Relaxed structures: SnPSe

Biaxial strain was applied to SnPSe in the (001) plane. Positive strain is tensile. The atoms and the rest of the lattice relaxed, so that the only stress is the imposed one.

SnPSe (Pnna), -1% biaxial strain in the (001) plane, relaxed in r2SCAN+rVV10 (VASP):
{"group": "Pnna", "cell": {"a": 5.258, "b": 10.496, "c": 11.95}, "sites": [["P", "8e", 0.0966, 0.571, 0.8691], ["Se", "8e", 0.0883, 0.6698, 0.4001], ["Sn", "4c", 0.25, 0, 0.2322], ["Sn", "4d", 0.2224, 0.25, 0.75]]}

SnPSe (Pnna), -1% biaxial strain in the (001) plane, relaxed in rev-vdW-DF2 (VASP):
{"group": "Pnna", "cell": {"a": 5.302, "b": 10.564, "c": 11.637}, "sites": [["P", "8e", 0.0976, 0.5718, 0.8774], ["Se", "8e", 0.0942, 0.6701, 0.4037], ["Sn", "4c", 0.25, 0, 0.2358], ["Sn", "4d", 0.2235, 0.25, 0.75]]}

SnPSe (Pnna), -2% biaxial strain in the (001) plane, relaxed in r2SCAN+rVV10 (VASP):
{"group": "Pnna", "cell": {"a": 5.205, "b": 10.39, "c": 12.082}, "sites": [["P", "8e", 0.0943, 0.5712, 0.8692], ["Se", "8e", 0.0866, 0.67, 0.3995], ["Sn", "4c", 0.25, 0, 0.2321], ["Sn", "4d", 0.2247, 0.25, 0.75]]}

SnPSe (Pnna), -2% biaxial strain in the (001) plane, relaxed in rev-vdW-DF2 (VASP):
{"group": "Pnna", "cell": {"a": 5.248, "b": 10.457, "c": 11.771}, "sites": [["P", "8e", 0.0956, 0.5722, 0.8775], ["Se", "8e", 0.0927, 0.6702, 0.4029], ["Sn", "4c", 0.25, 0, 0.236], ["Sn", "4d", 0.2257, 0.25, 0.75]]}

SnPSe (Pnna), -3% biaxial strain in the (001) plane, relaxed in r2SCAN+rVV10 (VASP):
{"group": "Pnna", "cell": {"a": 5.152, "b": 10.284, "c": 12.208}, "sites": [["P", "8e", 0.0922, 0.5714, 0.8694], ["Se", "8e", 0.0847, 0.6701, 0.399], ["Sn", "4c", 0.25, 0, 0.2321], ["Sn", "4d", 0.2271, 0.25, 0.75]]}

SnPSe (Pnna), -3% biaxial strain in the (001) plane, relaxed in rev-vdW-DF2 (VASP):
{"group": "Pnna", "cell": {"a": 5.195, "b": 10.351, "c": 11.906}, "sites": [["P", "8e", 0.0934, 0.5725, 0.8774], ["Se", "8e", 0.091, 0.6705, 0.4023], ["Sn", "4c", 0.25, 0, 0.2358], ["Sn", "4d", 0.2281, 0.25, 0.75]]}

SnPSe (Pnna), -3% biaxial strain in the (001) plane, other dimensions held, relaxed in r2SCAN+rVV10 (VASP):
{"group": "Pnna", "cell": {"a": 5.152, "b": 10.284, "c": 11.813}, "sites": [["P", "8e", 0.0942, 0.5725, 0.8757], ["Se", "8e", 0.0891, 0.669, 0.4012], ["Sn", "4c", 0.25, 0, 0.2361], ["Sn", "4d", 0.2279, 0.25, 0.75]]}

SnPSe (Pnna), -3% biaxial strain in the (001) plane, other dimensions held, relaxed in rev-vdW-DF2 (VASP):
{"group": "Pnna", "cell": {"a": 5.195, "b": 10.351, "c": 11.495}, "sites": [["P", "8e", 0.0955, 0.5735, 0.8845], ["Se", "8e", 0.0965, 0.6696, 0.4045], ["Sn", "4c", 0.25, 0, 0.2403], ["Sn", "4d", 0.2289, 0.25, 0.75]]}
